Orthorhombic TaV3Ir2Co4 from first principles

This crystal was derived from Ta2IrCo2 (P4/mbm) by replacing 75% of the Ta by V in an ordered pattern, then rearranging the V and Ta atoms into a pattern of space group Cmmm.

How was it computed?
Structure relaxed by r2SCAN in the program VASP. Also run on that structure: BEEF-vdW (VASP). Relaxed separately: PBEsol (VASP) and the machine-learned potential SevenNet-0.

Computing times, on virtual CPUs of a shared Intel Xeon server
Method | k-points | One run
r2SCAN (VASP) | 6×5×5 | 4.1 min on 16 CPUs
PBEsol (VASP) | 6×5×5 | 3.4 min on 8 CPUs
BEEF-vdW (VASP) | 6×5×5 | 5.9 min on 4 CPUs
SevenNet-0 | n/a | under 1 s on 1 CPU
One run is the wall time to compute the 20-atom cell from scratch, at fixed geometry with those k-points, plus any analysis of its bands, orbitals and charges, which differs between methods.

The properties listed below are for a state with no moment on Co. BEEF-vdW is a GGA with nonlocal correlation for dispersion forces, fitted with surface chemistry in mind. The density of states is a broadened average over interpolated bands, and can be 20% or more from the value at the Fermi level itself.

Where are the atoms?
Orthorhombic, Cmmm (No. 65), with a = 9.188 Å, b = 9.353 Å, c = 5.824 Å
Co 8o (0.372, 0, 0.205), 8n (0, 0.122, 0.280)
V 4g (0.159, 0, 0), 4h (0.201, 0, 1/2), 4i (0, 0.295, 0)
Ta 4j (0, 0.340, 1/2)
Ir 8m (1/4, 1/4, 0.246)

What is known of its stability?
At 0 K, SevenNet-0 finds it unstable, with imaginary vibration at the zone centre (down to 32i cm⁻¹).

What does the calculation predict?
Formation energy (eV/atom): r2SCAN gives −0.225, PBEsol gives −0.306, SevenNet-0 gives −0.269
Volume per atom (Å³): r2SCAN gives 12.51, PBEsol gives 12.33, SevenNet-0 gives 12.90
Density of states within 0.4 eV of E_F (states/eV per atom): r2SCAN gives 0.90, PBEsol gives 0.97, BEEF-vdW gives 0.99

It has no band gap in r2SCAN, and the states at the Fermi level are mainly Co d and V d.